Relaxed structures: LuScTl2Se4

In LuScTl2Se4, a fraction x of the Lu atoms was replaced by In. Every composition used one cell of 16 atoms with 2 of these sites, and the atoms and the lattice relaxed.

LuInSc2Tl4Se8 (C2/m), relaxed in PBEsol (VASP):
{"group": "C2/m", "cell": {"a": 13.768, "b": 7.938, "c": 8.869, "beta": 121.25}, "sites": [["In", "2c", 0, 0, 0.5], ["Lu", "2d", 0, 0.5, 0.5], ["Sc", "4f", 0.25, 0.25, 0.5], ["Se", "4i", 0.2356, 0, 0.6987], ["Se", "4i", 0.2368, 0.5, 0.7001], ["Se", "8j", 0.0192, 0.2492, 0.2973], ["Tl", "2a", 0, 0, 0], ["Tl", "2b", 0, 0.5, 0], ["Tl", "4e", 0.25, 0.25, 0]]}
